Computed properties of Na3LiGe8N12 (Cm)

This crystal was modelled from LiSi2N3 (Cmc21) by replacing Si by Ge, then replacing 75% of the Li by Na in an ordered pattern.

Method
The geometry is from PBEsol (VASP, 520 eV cutoff) under symmetry constraints. Single-point runs followed with the hybrid PBEsol0 (VASP).

Computing times, on virtual CPUs of a shared server
Method | k-points | One run
PBEsol (VASP) | 4×4×4 | 3.7 min on 6 CPUs
PBEsol0 (VASP) | 2×2×2 | 10 min on 8 CPUs
One run is the wall time to compute the 24-atom cell from scratch, at fixed geometry with those k-points, plus any analysis of its bands, orbitals and charges, which differs between methods.

The PBEsol0 k-mesh misses a band edge, which was reached by a step of 0.09 eV along the PBEsol bands.

Structure
The crystal is monoclinic, Cm (No. 8), with a = 11.721 Å, b = 9.825 Å, c = 5.735 Å, β = 119.3°. Its sites are Na 2a (0.7573, 0, 0.418), 2a (0.0106, 0, 0.350), 2a (0.5036, 0, 0.845); Li 2a (0.2425, 0, 0.904); N 4b (0.0634, 0.208, 0.197), 4b (0.0629, 0.294, 0.694), 4b (0.3092, 0.196, 0.168), 4b (0.3152, 0.295, 0.677), 2a (0.7813, 0, 0.041), 2a (0.2714, 0, 0.559), 2a (0.5342, 0, 0.275), 2a (0.0407, 0, 0.783); Ge 4b (0.2415, 0.166, 0.402), 4b (0.2420, 0.332, 0.897), 4b (0.4904, 0.166, 0.330), 4b (0.4944, 0.333, 0.836).

Stability
At 0 K, the machine-learned potential PET-OMat-S finds no imaginary vibration in a supercell of 48 atoms. Its PBEsol energy of mixing from LiGe2N3 and NaGe2N3 in the Cmc21 structure is +10 meV/atom.

Properties
Property | PBEsol | PBEsol0
Band gap (eV) | 2.56 | 4.72
Formation energy (eV/atom) | −0.373 | n/a
Volume per atom (Å³) | 12.00 | n/a

In PBEsol the gap is indirect; the valence edge is mainly N p; the conduction edge is mainly N s and Ge s. Local-orbital PBE in the program CP2K has no result, as its relaxation didn't settle in 14 steps.